Magnetic moments of Ca3InCrO6 (R-3c)

The starting structure is that of Sr3InNiO6 (R-3c), with Ni replaced by Cr, and Sr replaced by Ca.

VASP relaxed the atoms and the lattice in PBE+U, with PBE PAW potentials (O, Ca_pv, Cr_pv, In_d), a 520 eV cutoff, Gaussian smearing of 0.05 eV, U = 3.7 eV on Cr d and 4×4×4 k-points along the computed cell's own vectors. r2SCAN was run once at that geometry, with no U, from the same starting spins. Its potential for Cr has the 3p shell in the core. The spins are collinear and spin–orbit coupling is left out, so no moment has an orbital part. An atom's moment is the part within a sphere round it, so the atoms' moments needn't add up to the cell's. In a test, such moments on V to Ni lay typically 0.2 to 0.4 μB from measured ordered moments. In a test, a search of spin orders like the one below ended with antiparallel spins for three in four known antiferromagnets, and with parallel ones for seven in eight ferromagnets.

Computing times, on virtual CPUs of a shared Intel Xeon server
Method | k-points | Work | Runs | Total CPU time
PBE+U (VASP) | 4×4×4 | 1 cell of 22 atoms, relaxed | 4 | 74 min
r2SCAN (VASP) | 4×4×4 | 1 cell of 22 atoms, fixed geometry | 1 | 28 min
A total includes any relaxation, mostly from another method's geometry, and further runs for band edges, spin states, other properties or references, whose cells and meshes can differ.

The PBE+U formation energy is against the pure elements, each relaxed by the same method but with no U on Cr. It includes the fitted corrections of Wang et al. (2021) that the Materials Project uses: −0.687 eV for each O and −1.999 eV for each Cr. In a test on known compounds, such values lay typically 0.05 eV per atom from measured enthalpies, and over 0.18 in one case of ten. It doesn't show whether the crystal is stable against other compounds.

The crystal is trigonal (R-3c). Its 22-atom cell in POSCAR format:
Ca3InCrO6
1.0
4.6707 2.6967 3.6925
-4.6707 2.6967 3.6925
0 -5.3933 3.6925
O Ca Cr In
12 6 2 2
Direct
0.0479 0.706 0.9138
0.706 0.9138 0.0479
0.9138 0.0479 0.706
0.5479 0.4138 0.206
0.4138 0.206 0.5479
0.206 0.5479 0.4138
0.9521 0.294 0.0862
0.294 0.0862 0.9521
0.0862 0.9521 0.294
0.4521 0.5862 0.794
0.5862 0.794 0.4521
0.794 0.4521 0.5862
0.1125 0.3875 0.75
0.3875 0.75 0.1125
0.75 0.1125 0.3875
0.6125 0.25 0.8875
0.25 0.8875 0.6125
0.8875 0.6125 0.25
0 0 0
0.5 0.5 0.5
0.75 0.75 0.75
0.25 0.25 0.25

Spin moments in μB, in the same order of atoms:
PBE+U: −0.01 −0.01 −0.01 0.01 0.01 0.01 −0.01 −0.01 −0.01 0.01 0.01 0.01 0.00 0.00 0.00 0.00 0.00 0.00 2.89 −2.89 0.00 0.00
r2SCAN: 0.00 0.00 0.00 0.00 0.00 0.00 0.00 0.00 0.00 0.00 0.00 0.00 0.00 0.00 0.00 0.00 0.00 0.00 2.83 −2.83 0.00 0.00

Net spin moment of the 22-atom cell: PBE+U gives 0.00 μB, r2SCAN gives 0.00 μB
Formation energy: PBE+U gives −2.788 eV/atom
Volume: PBE+U gives 12.68 Å³ per atom

In PBE+U the state given has antiparallel spins that cancel, and a gap at the computed k-points. Its spins started with sizes of 4 μB on Cr. The crystal was first relaxed from a start with parallel spins, and one other pattern of signs was then tried at that geometry. That lay 3 meV per atom of Cr below the first state, so it was relaxed in its turn and is the one given. The first had parallel spins, with a net moment of 6.00 μB for this cell. So small a difference leaves the true order open. The relaxation kept the symmetry of the atoms and their starting spins. Any distortions of under 0.02 Å were then averaged out.